Relaxed structures: TaSe2

In TaSe2, one Ta atom in 16 (site 3 of 3) was replaced by Mg or Sr. All runs used one cell of 48 atoms, in which the atoms and the lattice relaxed.

Mg substituting for Ta (site 3 of 3) in TaSe2 (P-6m2), 1 in 16, relaxed in r2SCAN+D3(BJ):
{"group": "P3m1", "cell": {"a": 6.917, "c": 25.695}, "sites": [["Mg", "1c", "2/3", "1/3", 0.2505], ["Se", "1a", 0, 0, 0.1869], ["Se", "1a", 0, 0, 0.3104], ["Se", "1a", 0, 0, 0.6862], ["Se", "1a", 0, 0, 0.8157], ["Se", "1b", "1/3", "2/3", 0.0665], ["Se", "1b", "1/3", "2/3", 0.9333], ["Se", "1c", "2/3", "1/3", 0.4349], ["Se", "1c", "2/3", "1/3", 0.5652], ["Se", "3d", 0.0002, 0.5001, 0.8153], ["Se", "3d", 0.0004, 0.5002, 0.6866], ["Se", "3d", 0.0062, 0.5031, 0.1827], ["Se", "3d", 0.0111, 0.5056, 0.3158], ["Se", "3d", 0.1662, 0.3324, 0.4357], ["Se", "3d", 0.1664, 0.3328, 0.5643], ["Se", "3d", 0.3312, 0.1656, 0.0636], ["Se", "3d", 0.3313, 0.1657, 0.9362], ["Ta", "1b", "1/3", "2/3", 0.4997], ["Ta", "1c", "2/3", "1/3", 0.0001], ["Ta", "1c", "2/3", "1/3", 0.7511], ["Ta", "3d", 0.1659, 0.3317, 0.7511], ["Ta", "3d", 0.1728, 0.3456, 0], ["Ta", "3d", 0.1776, 0.3551, 0.2485], ["Ta", "3d", 0.3367, 0.1683, 0.5]]}

Mg substituting for Ta (site 3 of 3) in TaSe2 (P-6m2), 1 in 16, relaxed in rVV10:
{"group": "P3m1", "cell": {"a": 7.018, "c": 25.808}, "sites": [["Mg", "1c", "2/3", "1/3", 0.2509], ["Se", "1a", 0, 0, 0.1857], ["Se", "1a", 0, 0, 0.311], ["Se", "1a", 0, 0, 0.6855], ["Se", "1a", 0, 0, 0.8164], ["Se", "1b", "1/3", "2/3", 0.0664], ["Se", "1b", "1/3", "2/3", 0.9336], ["Se", "1c", "2/3", "1/3", 0.4344], ["Se", "1c", "2/3", "1/3", 0.5658], ["Se", "3d", 0.0052, 0.5026, 0.1816], ["Se", "3d", 0.0115, 0.5057, 0.3166], ["Se", "3d", 0.1664, 0.3329, 0.4347], ["Se", "3d", 0.1667, 0.3333, 0.5656], ["Se", "3d", 0.3322, 0.1661, 0.0651], ["Se", "3d", 0.3323, 0.1661, 0.9348], ["Se", "3d", 0.5, 0, 0.6855], ["Se", "3d", 0.5, 0.0001, 0.8164], ["Ta", "1b", "1/3", "2/3", 0.4998], ["Ta", "1c", "2/3", "1/3", 0.0001], ["Ta", "1c", "2/3", "1/3", 0.7512], ["Ta", "3d", 0.1666, 0.3332, 0.7511], ["Ta", "3d", 0.1694, 0.3388, 0], ["Ta", "3d", 0.1773, 0.3545, 0.2481], ["Ta", "3d", 0.3342, 0.1671, 0.5001]]}

Mg substituting for Ta (site 3 of 3) in TaSe2 (P-6m2), 1 in 16, relaxed in HSE06+D3(BJ):
{"group": "P3m1", "cell": {"a": 6.819, "c": 24.402}, "sites": [["Mg", "1c", "2/3", "1/3", 0.2509], ["Se", "1a", 0, 0, 0.183], ["Se", "1a", 0, 0, 0.3126], ["Se", "1a", 0, 0, 0.6807], ["Se", "1a", 0, 0, 0.8221], ["Se", "1b", "1/3", "2/3", 0.0699], ["Se", "1b", "1/3", "2/3", 0.9293], ["Se", "1c", "2/3", "1/3", 0.43], ["Se", "1c", "2/3", "1/3", 0.5708], ["Se", "3d", 0.0028, 0.5014, 0.8181], ["Se", "3d", 0.0029, 0.5015, 0.6848], ["Se", "3d", 0.0038, 0.5019, 0.1787], ["Se", "3d", 0.0122, 0.5061, 0.3188], ["Se", "3d", 0.1652, 0.3303, 0.4334], ["Se", "3d", 0.1657, 0.3314, 0.5673], ["Se", "3d", 0.3305, 0.1652, 0.0665], ["Se", "3d", 0.3314, 0.1657, 0.9327], ["Ta", "1b", "1/3", "2/3", 0.4999], ["Ta", "1c", "2/3", "1/3", 0.7516], ["Ta", "1c", "2/3", "1/3", 0.9999], ["Ta", "3d", 0.1591, 0.3182, 0.7517], ["Ta", "3d", 0.1731, 0.3462, 0.9997], ["Ta", "3d", 0.1778, 0.3557, 0.2476], ["Ta", "3d", 0.3465, 0.1732, 0.5004]]}

Sr substituting for Ta (site 3 of 3) in TaSe2 (P-6m2), 1 in 16, relaxed in r2SCAN+D3(BJ):
{"group": "P3m1", "cell": {"a": 6.987, "c": 25.584}, "sites": [["Se", "1a", 0, 0, 0.187], ["Se", "1a", 0, 0, 0.309], ["Se", "1a", 0, 0, 0.6844], ["Se", "1a", 0, 0, 0.818], ["Se", "1b", "1/3", "2/3", 0.0609], ["Se", "1b", "1/3", "2/3", 0.9375], ["Se", "1c", "2/3", "1/3", 0.4338], ["Se", "1c", "2/3", "1/3", 0.5675], ["Se", "3d", 0.0025, 0.5013, 0.6879], ["Se", "3d", 0.0028, 0.5014, 0.8146], ["Se", "3d", 0.0242, 0.5121, 0.1798], ["Se", "3d", 0.0343, 0.5172, 0.3181], ["Se", "3d", 0.1652, 0.3304, 0.4373], ["Se", "3d", 0.1656, 0.3312, 0.5641], ["Se", "3d", 0.336, 0.168, 0.0646], ["Se", "3d", 0.337, 0.1685, 0.9344], ["Sr", "1c", "2/3", "1/3", 0.2513], ["Ta", "1b", "1/3", "2/3", 0.5003], ["Ta", "1c", "2/3", "1/3", 0.7515], ["Ta", "1c", "2/3", "1/3", 0.9997], ["Ta", "3d", 0.1589, 0.3177, 0.9994], ["Ta", "3d", 0.1593, 0.3187, 0.7513], ["Ta", "3d", 0.1799, 0.3598, 0.2477], ["Ta", "3d", 0.3476, 0.1738, 0.5007]]}

Sr substituting for Ta (site 3 of 3) in TaSe2 (P-6m2), 1 in 16, relaxed in rVV10:
{"group": "P3m1", "cell": {"a": 7.09, "c": 25.64}, "sites": [["Se", "1a", 0, 0, 0.1859], ["Se", "1a", 0, 0, 0.3093], ["Se", "1a", 0, 0, 0.6841], ["Se", "1a", 0, 0, 0.8192], ["Se", "1b", "1/3", "2/3", 0.0617], ["Se", "1b", "1/3", "2/3", 0.936], ["Se", "1c", "2/3", "1/3", 0.4333], ["Se", "1c", "2/3", "1/3", 0.5682], ["Se", "3d", 0.0022, 0.5011, 0.6871], ["Se", "3d", 0.0026, 0.5013, 0.8164], ["Se", "3d", 0.0225, 0.5113, 0.1783], ["Se", "3d", 0.034, 0.517, 0.3191], ["Se", "3d", 0.1655, 0.331, 0.4361], ["Se", "3d", 0.166, 0.332, 0.5655], ["Se", "3d", 0.3352, 0.1676, 0.0653], ["Se", "3d", 0.3367, 0.1683, 0.9329], ["Sr", "1c", "2/3", "1/3", 0.2515], ["Ta", "1b", "1/3", "2/3", 0.5004], ["Ta", "1c", "2/3", "1/3", 0.752], ["Ta", "1c", "2/3", "1/3", 0.9994], ["Ta", "3d", 0.1592, 0.3184, 0.999], ["Ta", "3d", 0.1607, 0.3215, 0.7518], ["Ta", "3d", 0.1805, 0.361, 0.2472], ["Ta", "3d", 0.3441, 0.1721, 0.5009]]}

Sr substituting for Ta (site 3 of 3) in TaSe2 (P-6m2), 1 in 16, relaxed in HSE06+D3(BJ):
{"group": "P3m1", "cell": {"a": 6.886, "c": 24.273}, "sites": [["Se", "1a", 0, 0, 0.1838], ["Se", "1a", 0, 0, 0.3115], ["Se", "1a", 0, 0, 0.6807], ["Se", "1a", 0, 0, 0.8223], ["Se", "1b", "1/3", "2/3", 0.0634], ["Se", "1b", "1/3", "2/3", 0.9344], ["Se", "1c", "2/3", "1/3", 0.4298], ["Se", "1c", "2/3", "1/3", 0.5715], ["Se", "3d", 0.0033, 0.5017, 0.6852], ["Se", "3d", 0.0043, 0.5021, 0.8181], ["Se", "3d", 0.0217, 0.5109, 0.1759], ["Se", "3d", 0.0337, 0.5168, 0.3213], ["Se", "3d", 0.1648, 0.3295, 0.4341], ["Se", "3d", 0.1656, 0.3313, 0.5672], ["Se", "3d", 0.3361, 0.168, 0.0681], ["Se", "3d", 0.3383, 0.1692, 0.9307], ["Sr", "1c", "2/3", "1/3", 0.2515], ["Ta", "1b", "1/3", "2/3", 0.5001], ["Ta", "1c", "2/3", "1/3", 0.752], ["Ta", "1c", "2/3", "1/3", 0.9998], ["Ta", "3d", 0.158, 0.3159, 0.9992], ["Ta", "3d", 0.1584, 0.3168, 0.7519], ["Ta", "3d", 0.1803, 0.3606, 0.2472], ["Ta", "3d", 0.3495, 0.1748, 0.5007]]}
